Relaxed structures: SiO2

In SiO2, one Si atom in 8 was replaced by Be, V or Ir. All runs used one cell of 24 atoms, in which the atoms and the lattice relaxed.

Be substituting for Si in SiO2 (P41212), 1 in 8, spin-polarized, relaxed in HSE06:
{"group": "C2", "cell": {"a": 15.384, "b": 7.445, "c": 6.994, "beta": 116.99}, "sites": [["Be", "2a", 0, 0.2031, 0], ["O", "4c", 0.0273, 0.0645, 0.8651], ["O", "4c", 0.0343, 0.5891, 0.361], ["O", "4c", 0.0764, 0.3543, 0.1266], ["O", "4c", 0.09, 0.839, 0.6608], ["O", "4c", 0.1588, 0.1684, 0.7549], ["O", "4c", 0.1702, 0.6602, 0.2473], ["O", "4c", 0.1995, 0.4023, 0.5258], ["O", "4c", 0.2103, 0.9258, 0.0581], ["Si", "2b", 0, 0.7162, 0.5], ["Si", "4c", 0.1191, 0.503, 0.317], ["Si", "4c", 0.1223, 0.9964, 0.8386], ["Si", "4c", 0.244, 0.2872, 0.7437]]}

Be substituting for Si in SiO2 (P41212), 1 in 8, spin-polarized, relaxed in PBEsol:
{"group": "C2", "cell": {"a": 15.391, "b": 7.361, "c": 7.049, "beta": 116.71}, "sites": [["Be", "2a", 0, 0.8059, 0], ["O", "4c", 0.0308, 0.9327, 0.2001], ["O", "4c", 0.0338, 0.4183, 0.7063], ["O", "4c", 0.0784, 0.6551, 0.021], ["O", "4c", 0.0917, 0.1664, 0.5231], ["O", "4c", 0.1598, 0.8329, 0.5805], ["O", "4c", 0.1638, 0.3333, 0.092], ["O", "4c", 0.2066, 0.5876, 0.8844], ["O", "4c", 0.2136, 0.0697, 0.3735], ["Si", "2b", 0, 0.2887, 0.5], ["Si", "4c", 0.1197, 0.4974, 0.9224], ["Si", "4c", 0.123, 0.001, 0.4138], ["Si", "4c", 0.2471, 0.7082, 0.7487]]}

Be substituting for Si in SiO2 (P41212), 1 in 8, spin-polarized, relaxed in r2SCAN:
{"group": "C2", "cell": {"a": 15.094, "b": 7.3, "c": 6.932, "beta": 117.07}, "sites": [["Be", "2a", 0, 0.8112, 0], ["O", "4c", 0.0257, 0.9429, 0.1989], ["O", "4c", 0.0299, 0.4239, 0.7084], ["O", "4c", 0.0805, 0.6575, 0.0354], ["O", "4c", 0.0945, 0.1696, 0.5341], ["O", "4c", 0.1554, 0.827, 0.5796], ["O", "4c", 0.1618, 0.3293, 0.0983], ["O", "4c", 0.2085, 0.5832, 0.8921], ["O", "4c", 0.2161, 0.0624, 0.3794], ["Si", "2b", 0, 0.2942, 0.5], ["Si", "4c", 0.1192, 0.4972, 0.9301], ["Si", "4c", 0.1229, 0.0021, 0.4198], ["Si", "4c", 0.2461, 0.7022, 0.7477]]}

V substituting for Si in SiO2 (P41212), 1 in 8, spin-polarized, relaxed in HSE06:
{"group": "C2", "cell": {"a": 15.947, "b": 7.303, "c": 7.267, "beta": 117.02}, "sites": [["O", "4c", 0.0338, 0.5828, 0.3653], ["O", "4c", 0.0373, 0.0653, 0.8555], ["O", "4c", 0.0884, 0.8334, 0.6511], ["O", "4c", 0.0915, 0.3512, 0.1713], ["O", "4c", 0.1686, 0.6767, 0.2707], ["O", "4c", 0.1702, 0.1534, 0.7499], ["O", "4c", 0.2029, 0.4315, 0.5616], ["O", "4c", 0.2059, 0.9059, 0.0385], ["Si", "2b", 0, 0.7104, 0.5], ["Si", "4c", 0.1248, 0.5108, 0.3447], ["Si", "4c", 0.1262, 0.9898, 0.8265], ["Si", "4c", 0.2497, 0.2896, 0.7506], ["V", "2a", 0, 0.2087, 0]]}

V substituting for Si in SiO2 (P41212), 1 in 8, spin-polarized, relaxed in PBEsol:
{"group": "C2", "cell": {"a": 15.795, "b": 7.255, "c": 7.236, "beta": 117.16}, "sites": [["O", "4c", 0.0305, 0.5752, 0.3575], ["O", "4c", 0.0334, 0.0564, 0.8464], ["O", "4c", 0.0918, 0.8282, 0.6467], ["O", "4c", 0.0944, 0.3446, 0.1684], ["O", "4c", 0.1639, 0.6814, 0.2559], ["O", "4c", 0.1659, 0.1602, 0.7374], ["O", "4c", 0.2071, 0.4399, 0.5591], ["O", "4c", 0.21, 0.9145, 0.0363], ["Si", "2b", 0, 0.7045, 0.5], ["Si", "4c", 0.1245, 0.5105, 0.3382], ["Si", "4c", 0.126, 0.9903, 0.8201], ["Si", "4c", 0.2498, 0.2961, 0.751], ["V", "2a", 0, 0.2009, 0]]}

V substituting for Si in SiO2 (P41212), 1 in 8, spin-polarized, relaxed in r2SCAN:
{"group": "C2", "cell": {"a": 15.578, "b": 7.182, "c": 7.153, "beta": 117.24}, "sites": [["O", "4c", 0.0285, 0.5692, 0.3523], ["O", "4c", 0.0318, 0.0505, 0.8404], ["O", "4c", 0.0935, 0.8238, 0.6432], ["O", "4c", 0.097, 0.3427, 0.1646], ["O", "4c", 0.1611, 0.6863, 0.2479], ["O", "4c", 0.1641, 0.1629, 0.7289], ["O", "4c", 0.2091, 0.4457, 0.5572], ["O", "4c", 0.2126, 0.9193, 0.0343], ["Si", "2b", 0, 0.6989, 0.5], ["Si", "4c", 0.1244, 0.5113, 0.333], ["Si", "4c", 0.1264, 0.9897, 0.8146], ["Si", "4c", 0.2498, 0.3013, 0.751], ["V", "2a", 0, 0.1961, 0]]}

Ir substituting for Si in SiO2 (P41212), 1 in 8, spin-polarized, relaxed in HSE06:
{"group": "C2", "cell": {"a": 16.423, "b": 7.656, "c": 6.498, "beta": 113.17}, "sites": [["Ir", "2a", 0, 0.2248, 0], ["O", "4c", 0.0483, 0.6037, 0.3825], ["O", "4c", 0.0712, 0.8485, 0.6864], ["O", "4c", 0.0854, 0.0521, 0.0306], ["O", "4c", 0.0875, 0.3977, 0.1057], ["O", "4c", 0.1587, 0.1418, 0.7476], ["O", "4c", 0.1852, 0.6707, 0.2842], ["O", "4c", 0.1901, 0.4035, 0.5366], ["O", "4c", 0.2249, 0.8831, 0.0268], ["Si", "2b", 0, 0.7273, 0.5], ["Si", "4c", 0.1274, 0.5189, 0.3291], ["Si", "4c", 0.1343, 0.9806, 0.8724], ["Si", "4c", 0.2344, 0.2732, 0.743]]}

Ir substituting for Si in SiO2 (P41212), 1 in 8, spin-polarized, relaxed in PBEsol:
{"group": "C2", "cell": {"a": 16.352, "b": 7.644, "c": 6.454, "beta": 113.23}, "sites": [["Ir", "2a", 0, 0.22, 0], ["O", "4c", 0.0451, 0.5967, 0.3722], ["O", "4c", 0.075, 0.8426, 0.6819], ["O", "4c", 0.0857, 0.0466, 0.0281], ["O", "4c", 0.0886, 0.3937, 0.0957], ["O", "4c", 0.1563, 0.1454, 0.736], ["O", "4c", 0.1808, 0.6769, 0.2678], ["O", "4c", 0.194, 0.4087, 0.531], ["O", "4c", 0.2298, 0.8908, 0.0243], ["Si", "2b", 0, 0.7214, 0.5], ["Si", "4c", 0.1267, 0.5187, 0.3194], ["Si", "4c", 0.1358, 0.9809, 0.8669], ["Si", "4c", 0.2344, 0.2784, 0.743]]}

Ir substituting for Si in SiO2 (P41212), 1 in 8, spin-polarized, relaxed in r2SCAN:
{"group": "C2", "cell": {"a": 16.254, "b": 7.621, "c": 6.382, "beta": 113.06}, "sites": [["Ir", "2a", 0, 0.2186, 0], ["O", "4c", 0.0444, 0.5957, 0.3685], ["O", "4c", 0.0759, 0.8411, 0.6799], ["O", "4c", 0.0862, 0.0442, 0.0282], ["O", "4c", 0.0892, 0.3932, 0.0932], ["O", "4c", 0.1558, 0.146, 0.7337], ["O", "4c", 0.1807, 0.6784, 0.2652], ["O", "4c", 0.1942, 0.4107, 0.5303], ["O", "4c", 0.231, 0.8917, 0.0224], ["Si", "2b", 0, 0.7198, 0.5], ["Si", "4c", 0.1268, 0.5196, 0.3165], ["Si", "4c", 0.1364, 0.98, 0.8651], ["Si", "4c", 0.2339, 0.2801, 0.743]]}
